Relaxed structures: Ti2MnFe

In strained Ti2MnFe, one Fe atom in 8 was replaced by Ru or Au. All runs used one cell of 32 atoms, in which the atoms and the lattice normal to the strained plane relaxed.

Ti2MnFe (P4/mmm), under +1.5% of biaxial strain in the (001) plane, spin-polarized, relaxed in PBE:
{"group": "P4/mmm", "cell": {"a": 3.012, "c": 5.898}, "sites": [["Fe", "1c", 0.5, 0.5, 0], ["Mn", "1d", 0.5, 0.5, 0.5], ["Ti", "2g", 0, 0, 0.2502]]}

Ru substituting for Fe in Ti2MnFe (P4/mmm), under +1.5% of biaxial strain in the (001) plane, 1 in 8, spin-polarized, relaxed in PBE:
{"group": "I4/mmm", "cell": {"a": 8.518, "c": 11.85}, "sites": [["Fe", "2b", 0, 0, 0.5], ["Fe", "4c", 0, 0.5, 0], ["Fe", "8h", 0.249, 0.249, 0.5], ["Mn", "4d", 0, 0.5, 0.25], ["Mn", "4e", 0, 0, 0.2516], ["Mn", "8f", 0.25, 0.25, 0.25], ["Ru", "2a", 0, 0, 0], ["Ti", "16n", 0, 0.2495, 0.3754], ["Ti", "16n", 0, 0.253, 0.1265]]}

Au substituting for Fe in Ti2MnFe (P4/mmm), under +1.5% of biaxial strain in the (001) plane, 1 in 8, spin-polarized, relaxed in PBE:
{"group": "I4/mmm", "cell": {"a": 8.518, "c": 11.898}, "sites": [["Au", "2a", 0, 0, 0], ["Fe", "2b", 0, 0, 0.5], ["Fe", "4c", 0, 0.5, 0], ["Fe", "8h", 0.2487, 0.2487, 0.5], ["Mn", "4d", 0, 0.5, 0.25], ["Mn", "4e", 0, 0, 0.2506], ["Mn", "8f", 0.25, 0.25, 0.25], ["Ti", "16n", 0, 0.2481, 0.3754], ["Ti", "16n", 0, 0.2604, 0.1301]]}
